RbSnI2Br (Amm2)

RbSnI2Br was built from CsPbI2Br (Amm2; itself made from CsPbI3 by substitution) by replacing Pb by Sn, then replacing Cs by Rb.

Method
Structure relaxed by r2SCAN in the program VASP. Also run on that structure: the hybrid HSE06@PBE (GPAW). Relaxed separately: PBEsol (VASP).

Computing times, on virtual CPUs of a shared Intel Xeon server
Method | k-points | One run
r2SCAN (VASP) | 4×3×3 | not given
PBEsol (VASP) | 4×3×3 | not given
SCAN (VASP) | 4×3×3 | not given
HSE06@PBE (GPAW) | 3×2×2 | 1.7 min on 4 CPUs
One run is the wall time to compute the 10-atom cell from scratch, at fixed geometry with those k-points, plus any analysis of its bands, orbitals and charges, which differs between methods.

A machine-learned potential finds that this structure, once disturbed, distorts and gains at least 33 meV per atom. Spin-orbit coupling is left out of the properties listed below, though the crystal holds I. The formation energy's elemental references include the Br2 molecule and the I2 molecule.

Structure
{"space_group": "Amm2 (No. 38)", "abc_angstrom": [6.009, 12.531, 12.255], "angles": [90, 90, 90], "sites": [["Br", "2b", 0.5, 0, 0.4676], ["Br", "2a", 0, 0, 0.2554], ["I", "4d", 0, 0.2492, 0.489], ["I", "2b", 0.5, 0, 0.0371], ["I", "2a", 0, 0, 0.7487], ["Rb", "4e", 0.5, 0.2072, 0.2708], ["Sn", "2a", 0, 0, 0.9895], ["Sn", "2a", 0, 0, 0.4822]]}

Properties
Method | Band gap (eV) | Formation energy (eV/atom) | Volume per atom (Å³) | Harmonic-mean electron mass (m_e)
r2SCAN | 0.61 | −1.212 | 46.14 | 0.108
HSE06@PBE | 0.82 | n/a | n/a | n/a
PBEsol | 0.24 | −1.129 | 44.14 | n/a

In r2SCAN the gap is direct; the valence edge is mainly I p and Sn s; the conduction edge is mainly Sn p.

Stability
At 0 K, the machine-learned potential PET-OMat-S finds it unstable, with imaginary vibration at the zone centre (down to 54i cm⁻¹).